Relaxed structures: SrMoO4

One point defect at a time was put into SrMoO4: Sr vacancy; O interstitial. The perfect cell has 24 atoms. Its lattice was held, and the atoms relaxed.

A neutral Sr vacancy in SrMoO4 (I41/a), 24-atom cell, spin-polarized, relaxed in r2SCAN:
23
Lattice="-2.7058 2.7058 5.9926 2.7058 -2.7058 5.9926 5.4116 5.4116 0" pbc="T T T"
Sr 0.068 0.14 0.109
O 1.535 0.852 1.984
O 4 4.708 2.151
Mo 2.701 0.12 3.03
O 3.575 1.365 3.947
O 1.889 4.1 3.975
O 1.812 -1.115 4.126
O 3.214 6.631 4.15
O 0.859 0.917 4.869
O 4.543 3.959 5.09
Mo 0.144 5.435 5.866
Sr 2.614 2.565 6.001
Mo 5.33 5.244 6.005
O 4.435 0.937 6.83
O 1.38 4.673 6.883
O 4.14 6.185 6.927
O 1.112 -0.877 7.04
O 1.128 1.991 8.012
O 4.039 3.422 7.982
Mo 5.28 2.643 8.985
Sr 2.717 5.44 8.952
O 3.725 4.009 10.828
O 1.918 1.511 11.031

A neutral O interstitial in SrMoO4 (I41/a), 24-atom cell, relaxed in r2SCAN:
25
Lattice="-2.7058 2.7058 5.9926 2.7058 -2.7058 5.9926 5.4116 5.4116 0" pbc="T T T"
O 1.467 0.756 2.02
O 4.076 4.727 2.052
Sr 5.384 2.738 2.957
O 2.01 3.955 3.781
O 1.961 -1.324 3.947
O 3.47 1.204 4.002
O 3.368 6.687 3.975
O 0.717 1.27 4.993
O 4.598 4.196 4.953
O 5.969 1.741 5.327
Sr 2.699 2.678 5.92
Sr -2.646 2.725 6.024
Mo 5.386 5.406 5.973
O 1.282 -0.755 6.902
O 4.01 0.609 6.862
O 1.254 4.726 6.879
O 4.141 6.166 6.993
O 4.243 3.374 7.812
O 1.305 1.969 7.993
Sr 2.659 -0.068 8.954
Mo 0.009 2.666 8.983
Mo 5.407 2.674 8.953
O 3.417 3.404 10.284
O 1.962 1.277 11.019
Mo 2.632 2.647 11.915

A neutral O interstitial in SrMoO4 (I41/a), 24-atom cell, relaxed in PBE:
25
Lattice="-2.7317 2.7317 6.0963 2.7317 -2.7317 6.0963 5.4635 5.4635 0" pbc="T T T"
O 1.458 0.737 2.071
O 4.117 4.78 2.094
Sr 5.435 2.782 3.008
O 2.046 3.996 3.851
O 2.004 -1.335 4.005
O 3.386 6.753 4.022
O 3.47 1.241 4.052
O 0.699 1.296 5.1
O 4.669 4.226 5.056
O 6.047 1.749 5.429
Sr 2.727 2.699 6.023
Sr -2.664 2.759 6.127
Mo 5.436 5.461 6.081
O 1.297 -0.739 7.019
O 4.057 0.59 6.961
O 1.27 4.773 6.986
O 4.161 6.198 7.099
O 4.271 3.37 7.961
O 1.318 2.01 8.143
Sr 2.688 -0.065 9.112
Mo 0.007 2.7 9.137
Mo 5.459 2.695 9.106
O 3.423 3.447 10.458
O 2.005 1.28 11.219
Mo 2.67 2.67 12.112
